Hexagonal K2Ni12As7 from first principles

The starting structure is Materials Project mp-541810.

VASP relaxed the atoms and the lattice in PBE, with PBE PAW potentials (K_sv, Ni_pv, As), a 520 eV cutoff, Gaussian smearing of 0.1 eV and 3×3×7 k-points along the computed cell's own vectors. The spins are collinear and spin–orbit coupling is left out, so no moment has an orbital part. An atom's moment is the part within a sphere round it, so the atoms' moments needn't add up to the cell's.

Computing times, on virtual CPUs of a shared Intel Xeon server
Method | k-points | Work | Runs | Total CPU time
PBE (VASP) | 3×3×7 | 1 cell of 21 atoms, relaxed | 5 | 4.1 h
A total includes any relaxation, mostly from another method's geometry, and further runs for band edges, spin states, other properties or references, whose cells and meshes can differ.

The PBE formation energy is against the pure elements, each relaxed by the same method, and has no fitted corrections. In a test on known compounds, such values lay typically 0.05 eV per atom from measured enthalpies, and over 0.18 in one case of ten. It doesn't show whether the crystal is stable against other compounds.

The crystal is hexagonal (P-6). Its 21-atom cell in POSCAR format:
K2Ni12As7
1.0
9.5328 0 0
-4.7664 8.2557 0
0 0 3.8349
K Ni As
2 12 7
Direct
0.6667 0.3333 0.5
0.3333 0.6667 0
0.373 0.9544 0.5
0.5814 0.627 0.5
0.0456 0.4186 0.5
0.2025 0.1096 0.5
0.9071 0.7975 0.5
0.8904 0.0929 0.5
0.1495 0.8738 0
0.7243 0.8505 0
0.1262 0.2757 0
0.6134 0.0497 0
0.4363 0.3866 0
0.9503 0.5637 0
0 0 0
0.3995 0.1148 0
0.7153 0.6005 0
0.8852 0.2847 0
0.6018 0.8998 0.5
0.298 0.3982 0.5
0.1002 0.702 0.5

Spin moments in μB, in the same order of atoms:
PBE: 0.00 0.00 0.00 0.00 0.00 0.00 0.00 0.00 0.00 0.00 0.00 0.00 0.00 0.00 0.00 0.00 0.00 0.00 0.00 0.00 0.00

Property | Method and value
Net spin moment of the 21-atom cell | PBE gives 0.00 μB
Formation energy | PBE gives −0.256 eV/atom
Volume | PBE gives 14.37 Å³ per atom

In PBE the state given has no atom with a moment of 0.1 μB or more, and no gap or one of under 0.1 eV. Its spins started with sizes of 1.5 μB on Ni. The crystal was first relaxed from a start with parallel spins, and two other patterns of signs were then tried at that geometry. Both ended with much the same moments as the first. An order that wasn't tried may lie lower. The relaxation kept the symmetry of the atoms and their starting spins. Any distortions of under 0.02 Å were then averaged out.

The measured lattice constant a is 9.429 Å (Somer et al., 1991), while PBE gives 9.533 Å. The measured lattice constant c is 3.7433 Å (Somer et al., 1991), while PBE gives 3.835 Å.